Relaxed structures: V5Cu

Films of V5Cu with (010) faces were cut to different thicknesses. Each has the bulk's composition, and bare surfaces. Indices refer to the conventional cell of the ordered crystal (Cmmm). On the cubic axes of the simpler crystal in which V and Cu aren't told apart, (010) is of the type {110}. The in-plane lattice was held at the bulk's, and all atoms relaxed.

V5Cu (Cmmm), relaxed in r2SCAN (our DFT code):
{"group": "Cmmm", "cell": {"a": 4.277, "b": 12.029, "c": 3.023}, "sites": [["Cu", "2c", 0, 0.5, 0.5], ["V", "2a", 0, 0, 0], ["V", "4i", 0, 0.3265, 0], ["V", "4j", 0, 0.1631, 0.5]]}

V5Cu (Cmmm), relaxed in PBEsol (our DFT code):
{"group": "Cmmm", "cell": {"a": 4.197, "b": 12.019, "c": 3.015}, "sites": [["Cu", "2c", 0, 0.5, 0.5], ["V", "2a", 0, 0, 0], ["V", "4i", 0, 0.3273, 0], ["V", "4j", 0, 0.1625, 0.5]]}

V5Cu (Cmmm), relaxed in r2SCAN+rVV10 (our DFT code):
{"group": "Cmmm", "cell": {"a": 4.257, "b": 12.005, "c": 3.018}, "sites": [["Cu", "2c", 0, 0.5, 0.5], ["V", "2a", 0, 0, 0], ["V", "4i", 0, 0.3268, 0], ["V", "4j", 0, 0.163, 0.5]]}

V5Cu (Cmmm), relaxed in vdW-DF-cx (SIESTA):
{"group": "Cmmm", "cell": {"a": 4.215, "b": 12.103, "c": 3.027}, "sites": [["Cu", "2c", 0, 0.5, 0.5], ["V", "2a", 0, 0, 0], ["V", "4i", 0, 0.3278, 0], ["V", "4j", 0, 0.1629, 0.5]]}

The (010) surface of V5Cu (Cmmm), 6.0 Å film, relaxed in r2SCAN (our DFT code):
6
Lattice="4.2768 0.0023 0 -0.0016 3.0248 0 0 0 17.157" pbc="T T F"
V 0 0 6.546
V 2.138 1.514 6.669
V 2.138 0.001 8.578
Cu -0.001 1.512 8.578
V 2.138 1.514 10.488
V 0 0 10.611

The (010) surface of V5Cu (Cmmm), 6.0 Å film, relaxed in PBEsol (our DFT code):
6
Lattice="4.1975 0.0022 0 -0.0016 3.0149 0 0 0 17.157" pbc="T T F"
V 0 0 6.563
V 2.098 1.509 6.673
V 2.099 0.001 8.578
Cu -0.001 1.507 8.578
V 2.098 1.509 10.484
V 0 0 10.594

The (010) surface of V5Cu (Cmmm), 6.0 Å film, relaxed in r2SCAN+rVV10 (our DFT code):
6
Lattice="4.2629 0.0023 0 -0.0016 3.0157 0 0 0 17.157" pbc="T T F"
V 0 0 6.548
V 2.131 1.509 6.668
V 2.131 0.001 8.578
Cu -0.001 1.508 8.578
V 2.131 1.509 10.489
V 0 0 10.609

The (010) surface of V5Cu (Cmmm), 6.0 Å film, relaxed in vdW-DF-cx (SIESTA):
6
Lattice="4.2158 0.0022 0 -0.0016 3.0256 0 0 0 17.157" pbc="T T F"
V 0 0 6.558
V 2.107 1.514 6.632
V 2.108 0.001 8.578
Cu -0.001 1.513 8.578
V 2.107 1.514 10.525
V 0 0 10.599

The (010) surface of V5Cu (Cmmm), 12.0 Å film, relaxed in r2SCAN (our DFT code):
12
Lattice="4.2768 0.0023 0 -0.0016 3.0248 0 0 0 23.1648" pbc="T T F"
V 0 0 6.585
V 2.138 1.514 6.649
V 2.138 0.001 8.515
Cu -0.001 1.512 8.611
V 2.138 1.514 10.539
V 0 0 10.683
V 2.138 0.001 12.482
V -0.001 1.512 12.626
V 0 0 14.65
Cu 2.138 1.514 14.554
V -0.001 1.512 16.516
V 2.138 0.001 16.58

The (010) surface of V5Cu (Cmmm), 12.0 Å film, relaxed in PBEsol (our DFT code):
12
Lattice="4.1975 0.0022 0 -0.0016 3.0149 0 0 0 23.1648" pbc="T T F"
V 0 0 6.596
V 2.098 1.509 6.659
V 2.099 0.001 8.525
Cu -0.001 1.507 8.613
V 2.098 1.509 10.537
V 0 0 10.669
V 2.099 0.001 12.496
V -0.001 1.507 12.628
V 0 0 14.64
Cu 2.098 1.509 14.552
V -0.001 1.507 16.506
V 2.099 0.001 16.568

The (010) surface of V5Cu (Cmmm), 12.0 Å film, relaxed in r2SCAN+rVV10 (our DFT code):
12
Lattice="4.2629 0.0023 0 -0.0016 3.0157 0 0 0 23.1648" pbc="T T F"
V 0 0 6.593
V 2.131 1.509 6.652
V 2.131 0.001 8.524
Cu -0.001 1.508 8.616
V 2.131 1.509 10.54
V 0 0 10.681
V 2.131 0.001 12.484
V -0.001 1.508 12.625
Cu 2.131 1.509 14.549
V 0 0 14.641
V -0.001 1.508 16.512
V 2.131 0.001 16.572

The (010) surface of V5Cu (Cmmm), 12.0 Å film, relaxed in vdW-DF-cx (SIESTA):
12
Lattice="4.2158 0.0022 0 -0.0016 3.0256 0 0 0 23.1648" pbc="T T F"
V 0 0 6.562
V 2.107 1.514 6.603
V 2.108 0.001 8.496
Cu -0.001 1.513 8.596
V 2.107 1.514 10.531
V 0 0 10.653
V 2.108 0.001 12.511
V -0.001 1.513 12.634
Cu 2.107 1.514 14.569
V 0 0 14.668
V 2.108 0.001 16.603
V -0.001 1.513 16.561

The (010) surface of V5Cu (Cmmm), 18.0 Å film, relaxed in r2SCAN (our DFT code):
18
Lattice="4.2768 0.0023 0 -0.0016 3.0248 0 0 0 29.1727" pbc="T T F"
V 0 0 6.575
V 2.138 1.514 6.645
V 2.138 0.001 8.518
Cu -0.001 1.512 8.602
V 2.138 1.514 10.532
V 0 0 10.675
V 2.138 0.001 12.499
V -0.001 1.512 12.619
V 0 0 14.586
Cu 2.138 1.514 14.586
V -0.001 1.512 16.553
V 2.138 0.001 16.674
V 0 0 18.498
V 2.138 1.514 18.641
Cu -0.001 1.512 20.571
V 2.138 0.001 20.655
V 2.138 1.514 22.528
V 0 0 22.598

The (010) surface of V5Cu (Cmmm), 18.0 Å film, relaxed in PBEsol (our DFT code):
18
Lattice="4.1975 0.0022 0 -0.0016 3.0149 0 0 0 29.1727" pbc="T T F"
V 0 0 6.589
V 2.098 1.509 6.655
V 2.099 0.001 8.527
Cu -0.001 1.507 8.607
V 2.098 1.509 10.531
V 0 0 10.664
V 2.099 0.001 12.509
V -0.001 1.507 12.629
V 0 0 14.586
Cu 2.098 1.509 14.586
V -0.001 1.507 16.544
V 2.099 0.001 16.664
V 0 0 18.509
V 2.098 1.509 18.642
V 2.099 0.001 20.645
Cu -0.001 1.507 20.566
V 2.098 1.509 22.517
V 0 0 22.584

The (010) surface of V5Cu (Cmmm), 18.0 Å film, relaxed in r2SCAN+rVV10 (our DFT code):
18
Lattice="4.2629 0.0023 0 -0.0016 3.0157 0 0 0 29.1727" pbc="T T F"
V 0 0 6.588
V 2.131 1.509 6.655
V 2.131 0.001 8.533
Cu -0.001 1.508 8.614
V 2.131 1.509 10.539
V 0 0 10.68
V 2.131 0.001 12.506
V -0.001 1.508 12.624
V 0 0 14.586
Cu 2.131 1.509 14.586
V -0.001 1.508 16.549
V 2.131 0.001 16.667
V 0 0 18.493
V 2.131 1.509 18.634
V 2.131 0.001 20.639
Cu -0.001 1.508 20.559
V 2.131 1.509 22.517
V 0 0 22.584

The (010) surface of V5Cu (Cmmm), 18.0 Å film, relaxed in vdW-DF-cx (SIESTA):
18
Lattice="4.2158 0.0022 0 -0.0016 3.0256 0 0 0 29.1727" pbc="T T F"
V 0 0 6.538
V 2.107 1.514 6.582
V 2.108 0.001 8.476
Cu -0.001 1.513 8.573
V 2.107 1.514 10.507
V 0 0 10.631
V 2.108 0.001 12.501
V -0.001 1.513 12.614
V 0 0 14.586
Cu 2.107 1.514 14.586
V -0.001 1.513 16.558
V 2.108 0.001 16.672
V 0 0 18.542
V 2.107 1.514 18.666
Cu -0.001 1.513 20.599
V 2.108 0.001 20.697
V 0 0 22.635
V 2.107 1.514 22.591
